Relaxed structures: WMoS2Se2

In WMoS2Se2, one W atom in 6 was replaced by Ta or Bi. All runs used one cell of 36 atoms, in which the atoms and the lattice relaxed.

WMoS2Se2 (P-3m1), relaxed in PBE+D3(BJ) (GPAW):
{"group": "P-3m1", "cell": {"a": 3.212, "c": 24.86}, "sites": [["Mo", "2d", "1/3", "2/3", 0.3802], ["S", "2d", "1/3", "2/3", 0.1922], ["S", "2d", "1/3", "2/3", 0.5582], ["Se", "2d", "1/3", "2/3", 0.061], ["Se", "2d", "1/3", "2/3", 0.6885], ["W", "2d", "1/3", "2/3", 0.8699]]}

Ta substituting for W in WMoS2Se2 (P-3m1), 1 in 6, relaxed in PBE+D3(BJ) (GPAW):
{"group": "P31m", "cell": {"a": 5.593, "c": 24.608}, "sites": [["Mo", "1a", 0, 0, 0.6188], ["Mo", "2b", "1/3", "2/3", 0.6188], ["Mo", "3c", 0, 0.3333, 0.3797], ["S", "1a", 0, 0, 0.4415], ["S", "1a", 0, 0, 0.8077], ["S", "2b", "1/3", "2/3", 0.4415], ["S", "2b", "1/3", "2/3", 0.8077], ["S", "3c", 0, 0.3333, 0.557], ["S", "3c", 0, 0.3392, 0.1939], ["Se", "1a", 0, 0, 0.3105], ["Se", "1a", 0, 0, 0.9397], ["Se", "2b", "1/3", "2/3", 0.3105], ["Se", "2b", "1/3", "2/3", 0.9397], ["Se", "3c", 0, 0.3333, 0.6881], ["Se", "3c", 0, 0.3376, 0.0614], ["Ta", "1a", 0, 0, 0.1318], ["W", "2b", "1/3", "2/3", 0.1315], ["W", "3c", 0, 0.3333, 0.87]]}

Bi substituting for W in WMoS2Se2 (P-3m1), 1 in 6, spin-polarized, relaxed in PBE+D3(BJ) (GPAW):
{"group": "P31m", "cell": {"a": 5.68, "c": 24.662}, "sites": [["Bi", "1a", 0, 0, 0.134], ["Mo", "1a", 0, 0, 0.6189], ["Mo", "2b", "1/3", "2/3", 0.6189], ["Mo", "3c", 0, 0.3331, 0.3805], ["S", "1a", 0, 0, 0.4415], ["S", "1a", 0, 0, 0.8074], ["S", "2b", "1/3", "2/3", 0.4416], ["S", "2b", "1/3", "2/3", 0.8074], ["S", "3c", 0, 0.3334, 0.5578], ["S", "3c", 0, 0.3859, 0.1966], ["Se", "1a", 0, 0, 0.3116], ["Se", "1a", 0, 0, 0.9381], ["Se", "2b", "1/3", "2/3", 0.3125], ["Se", "2b", "1/3", "2/3", 0.9376], ["Se", "3c", 0, "1/3", 0.6873], ["Se", "3c", 0, 0.3706, 0.0589], ["W", "2b", "1/3", "2/3", 0.1311], ["W", "3c", 0, 0.3332, 0.869]]}
